Relaxed structures: SiO2

One point defect at a time was put into SiO2: O vacancy (site 2 of 3); O vacancy (site 3 of 3); Cu interstitial. The perfect cell has 36 atoms. Its lattice was held, and the atoms relaxed.

A neutral O vacancy (site 3 of 3) in SiO2 (C2221), 36-atom cell, relaxed in PBEsol (VASP) (doubtful):
35
Lattice="0 0 8.314 7.4994 4.4375 0 -7.4994 4.4375 0" pbc="T T T"
O -4.089 4.438 0
O 0.842 4.438 0
O 5.832 4.438 0
O 1.582 6.969 0.166
O -0.941 2.53 0.335
O 4.086 2.509 0.437
Si -2.155 1.47 0.485
Si 0.391 5.921 0.481
Si -4.593 5.846 0.623
O 4.961 5.857 2.047
O 0.084 5.961 2.063
O -4.911 5.616 2.19
Si -0.289 5.973 3.633
Si 4.583 5.951 3.61
O 3.22 6.826 3.706
Si -5.339 5.579 3.76
O -1.781 6.577 3.844
O 0.715 1.899 3.885
O -0.204 4.438 4.157
O 4.361 4.438 4.157
O 0.715 6.976 4.429
O -1.781 2.298 4.47
O 3.22 2.05 4.608
Si -5.339 3.296 4.554
Si -0.289 2.902 4.681
Si 4.583 2.924 4.704
O -4.911 3.259 6.124
O 0.084 2.915 6.251
O 4.961 3.018 6.267
Si -4.593 3.029 7.691
Si 0.391 2.954 7.833
Si -2.155 7.405 7.829
O 4.086 6.366 7.877
O -0.941 6.345 7.979
O 1.582 1.906 8.148
